YZrPt (P4/nmm)

YZrPt was built from YScPt (P4/nmm) by replacing Sc by Zr.

We optimised the atoms and lattice with plane-wave r2SCAN in our DFT code, keeping the symmetry. For comparison we relaxed it with the hybrid HSE06 (our DFT code).

Computing times, on virtual CPUs of a shared AMD EPYC server
Method | k-points | One run
r2SCAN (our DFT code) | 8×8×5 | 36 s on 1 CPU
rSCAN (VASP) | 8×8×5 | not given
rMS-RPBEl (VASP) | 8×8×5 | not given
HSE06 (our DFT code) | 7×7×4 | 56 s on 4 CPUs
One run is the wall time to compute the 6-atom cell from scratch, at fixed geometry with those k-points, plus any analysis of its bands, orbitals and charges, which differs between methods.

A machine-learned potential finds that this structure, once disturbed, distorts and gains at least 23 meV per atom. The plasma energy is the unscreened one, from the bands' slopes on the Fermi surface, which was sampled on a fine grid of its own, and not on the k-mesh. It is not the plasmon's energy, which is shifted by transitions between bands. Among metals that have been measured, Drude fits to optical data mostly come within 10% of such values for simple and noble metals. They are up to about 40% lower for transition metals and their compounds, and lower still for strongly correlated ones. The mean over directions is a root mean square. Spin-orbit coupling can matter with Pt: in tests on metals with 5d elements, it lowered the plasma energy by 5% typically and 17% at most. The product ρλ of resistivity and mean free path follows from the Fermi surface alone, which was sampled on a fine grid of its own, and not on the k-mesh. It assumes one mean free path λ for all electrons, and gives neither ρ nor λ by itself. The smaller it is, the less resistivity a thin film's or wire's surfaces add. As a guide to real films it is rough: among metals that have been measured, fits to resistivity against thickness match it for some, and are larger for most, at times tenfold. The mean over directions is a harmonic one. Spin-orbit coupling can matter with Pt: in tests on W and Pt, it raised ρλ by 10 to 25%. HSE06 tends to make a metal's bands too wide and its moments too large, so a GGA is often nearer to measurement.

Property | r2SCAN | HSE06
Formation energy (eV/atom) | −0.925 | −0.969
Volume per atom (Å³) | 24.28 | 24.21
Drude plasma energy (mean over directions), in eV | 3.52 | n/a
Resistivity times mean free path, ρλ (mean over directions), in 10⁻¹⁶ Ω m² | 14.5 | n/a

It has no band gap in r2SCAN. It has none in HSE06 either.

At 0 K, PBEsol in our DFT code finds no imaginary vibration at the zone centre, though the machine-learned potential PET-OMat-S finds it unstable, with imaginary vibration in a supercell of 48 atoms (down to 46i cm⁻¹).

The crystal is tetragonal, P4/nmm (No. 129, origin choice 1), with a = 4.655 Å, c = 6.724 Å. Its sites are Zr 2a (0, 0, 0); Y 2c (1/2, 0, 0.375); Pt 2c (0, 1/2, 0.206).